BaAgAsTe3 (P21/m)

The starting structure is a calculated one from the Alexandria database (agm005035639).

How was it computed?
r2SCAN: meta-GGA DFT (our DFT code), gave the structure
HSE06: hybrid DFT (our DFT code), relaxed for itself
PBEsol: plane-wave DFT (our DFT code), relaxed for itself
PET-OMAD-S: machine-learned potential, relaxed for itself

Computing times, on virtual CPUs of a shared AMD EPYC server
Method | k-points | One run
r2SCAN (our DFT code) | 3×6×3 | 2 min on 1 CPU
r2SCAN (VASP) | 3×6×3 | not given
PBEsol (our DFT code) | 3×6×3 | 73 s on 1 CPU
r2SCAN+SOC (our DFT code) | 3×6×3 | 78 s on 4 CPUs
TM (VASP) | 3×6×3 | not given
HSE06 (our DFT code) | 3×6×3 | 1.8 min on 4 CPUs
PET-OMAD-S | n/a | under 1 s on 1 CPU
One run is the wall time to compute the 12-atom cell from scratch, at fixed geometry with those k-points, plus any analysis of its bands, orbitals and charges, which differs between methods.

Spin-orbit coupling is left out of the properties listed below, though the crystal holds Te.

What does the calculation predict?
Property | r2SCAN | HSE06 | PBEsol | PET-OMAD-S
Band gap (eV) | 0.22 | 0.54 | 0.16 | n/a
Formation energy (eV/atom) | −0.684 | −0.680 | −0.594 | −0.573
Volume per atom (Å³) | 31.63 | 31.31 | 29.83 | 30.19
Bulk modulus (GPa) | n/a | n/a | 33 | 29
Shear modulus (GPa) | n/a | n/a | 17 | 16
Debye temperature from elasticity (K) | n/a | n/a | 173 | 166
Highest TO phonon at Γ (cm⁻¹) | n/a | n/a | 173 | 168

What is known of its stability?
At 0 K, PBEsol finds no imaginary vibration at the zone centre.

Where are the atoms?
data_BaAgAsTe3
_symmetry_space_group_name_H-M 'P21/m'
_symmetry_Int_Tables_number 11
_cell_length_a 8.841
_cell_length_b 4.442
_cell_length_c 10.045
_cell_angle_alpha 90
_cell_angle_beta 105.82
_cell_angle_gamma 90
loop_
_atom_site_label
_atom_site_fract_x
_atom_site_fract_y
_atom_site_fract_z
As1 0.3279 0.25 0.3693
Ag1 0.0744 0.75 0.0886
Te1 0.1173 0.75 0.3858
Te2 0.4552 0.25 0.6484
Te3 0.2616 0.25 0.0422
Ba1 0.7949 0.25 0.2298